Sc2AgAl (P4/mmm)

This crystal was derived from Sc2CuAl (P4/mmm) by replacing Cu by Ag.

Our DFT code relaxed the cell in r2SCAN, with our DFT code's soft PAW datasets, plane waves to 500 eV, Gaussian smearing of 0.1 eV. A copy was also relaxed with the hybrid HSE06 (our DFT code).

Computing times, on virtual CPUs of a shared AMD EPYC server
Method | k-points | One run
r2SCAN (our DFT code) | 11×11×5 | 28 s on 1 CPU
LAK (VASP) | 11×11×5 | not given
HSE06 (our DFT code) | 9×9×4 | 46 s on 2 CPUs
One run is the wall time to compute the 4-atom cell from scratch, at fixed geometry with those k-points, plus any analysis of its bands, orbitals and charges, which differs between methods.

The plasma energy is the unscreened one, from the bands' slopes on the Fermi surface, which was sampled on a fine grid of its own, and not on the k-mesh. It is not the plasmon's energy, which is shifted by transitions between bands. Among metals that have been measured, Drude fits to optical data mostly come within 10% of such values for simple and noble metals. They are up to about 40% lower for transition metals and their compounds, and lower still for strongly correlated ones. The mean over directions is a root mean square. The product ρλ of resistivity and mean free path follows from the Fermi surface alone, which was sampled on a fine grid of its own, and not on the k-mesh. It assumes one mean free path λ for all electrons, and gives neither ρ nor λ by itself. The smaller it is, the less resistivity a thin film's or wire's surfaces add. As a guide to real films it is rough: among metals that have been measured, fits to resistivity against thickness match it for some, and are larger for most, at times tenfold. The mean over directions is a harmonic one. HSE06 tends to make a metal's bands too wide and its moments too large, so a GGA is often nearer to measurement.

The crystal is tetragonal (P4/mmm). Its primitive cell in POSCAR format:
Sc2AgAl
1.0
3.3303 0 0
0 3.3303 0
0 0 7.1125
Al Sc Ag
1 2 1
Direct
0.5 0.5 0.5
0 0 0.2483
0 0 0.7517
0.5 0.5 0

Formation energy (eV/atom): r2SCAN gives −0.395, HSE06 gives −0.401
Volume per atom (Å³): r2SCAN gives 19.72, HSE06 gives 19.92
Drude plasma energy (mean over directions), in eV: r2SCAN gives 3.89
Resistivity times mean free path, ρλ (mean over directions), in 10⁻¹⁶ Ω m²: r2SCAN gives 15.5

It has no band gap in r2SCAN, and the states at the Fermi level are mainly Sc d. It has none in HSE06 either.

At 0 K, r2SCAN finds no imaginary vibration at the zone centre, though PBEsol in our DFT code finds an imaginary vibration in a supercell of 128 atoms, which may only come from too few k-points.